Relaxed structures: NaAgS

In NaAgS, every Na atom was replaced by Rb or Cs. Each began in the structure of NaAgS, and the atoms and the lattice relaxed within its symmetry.

NaAgS (P4/nmm), relaxed in r2SCAN (VASP):
{"group": "P4/nmm", "origin": 2, "cell": {"a": 4.081, "c": 7.056}, "sites": [["Ag", "2a", 0.25, 0.75, 0], ["Na", "2c", 0.25, 0.25, 0.6512], ["S", "2c", 0.25, 0.25, 0.2521]]}

NaAgS (P4/nmm), relaxed in revTPSS (VASP):
{"group": "P4/nmm", "origin": 2, "cell": {"a": 4.053, "c": 7.12}, "sites": [["Ag", "2a", 0.25, 0.75, 0], ["Na", "2c", 0.25, 0.25, 0.6525], ["S", "2c", 0.25, 0.25, 0.2515]]}

NaAgS (P4/nmm), relaxed in r2SCAN0 (VASP):
{"group": "P4/nmm", "origin": 2, "cell": {"a": 4.095, "c": 7.004}, "sites": [["Ag", "2a", 0.25, 0.75, 0], ["Na", "2c", 0.25, 0.25, 0.6474], ["S", "2c", 0.25, 0.25, 0.2498]]}

RbAgS (P4/nmm), relaxed in r2SCAN (VASP):
{"group": "P4/nmm", "origin": 2, "cell": {"a": 4.452, "c": 7.754}, "sites": [["Ag", "2a", 0.25, 0.75, 0], ["Rb", "2c", 0.25, 0.25, 0.6559], ["S", "2c", 0.25, 0.25, 0.201]]}

RbAgS (P4/nmm), relaxed in revTPSS (VASP):
{"group": "P4/nmm", "origin": 2, "cell": {"a": 4.405, "c": 7.857}, "sites": [["Ag", "2a", 0.25, 0.75, 0], ["Rb", "2c", 0.25, 0.25, 0.6607], ["S", "2c", 0.25, 0.25, 0.2004]]}

RbAgS (P4/nmm), relaxed in r2SCAN0 (VASP):
{"group": "P4/nmm", "origin": 2, "cell": {"a": 4.46, "c": 7.68}, "sites": [["Ag", "2a", 0.25, 0.75, 0], ["Rb", "2c", 0.25, 0.25, 0.6553], ["S", "2c", 0.25, 0.25, 0.2011]]}

CsAgS (P4/nmm), relaxed in PBEsol (Quantum ESPRESSO):
{"group": "P4/nmm", "origin": 2, "cell": {"a": 4.413, "c": 8.165}, "sites": [["Ag", "2a", 0.25, 0.75, 0], ["Cs", "2c", 0.25, 0.25, 0.6587], ["S", "2c", 0.25, 0.25, 0.1817]]}

CsAgS (P4/nmm), relaxed in revTPSS (VASP):
{"group": "P4/nmm", "origin": 2, "cell": {"a": 4.479, "c": 8.325}, "sites": [["Ag", "2a", 0.25, 0.75, 0], ["Cs", "2c", 0.25, 0.25, 0.6644], ["S", "2c", 0.25, 0.25, 0.1807]]}

CsAgS (P4/nmm), relaxed in r2SCAN0 (VASP):
{"group": "P4/nmm", "origin": 2, "cell": {"a": 4.546, "c": 8.11}, "sites": [["Ag", "2a", 0.25, 0.75, 0], ["Cs", "2c", 0.25, 0.25, 0.6571], ["S", "2c", 0.25, 0.25, 0.1826]]}
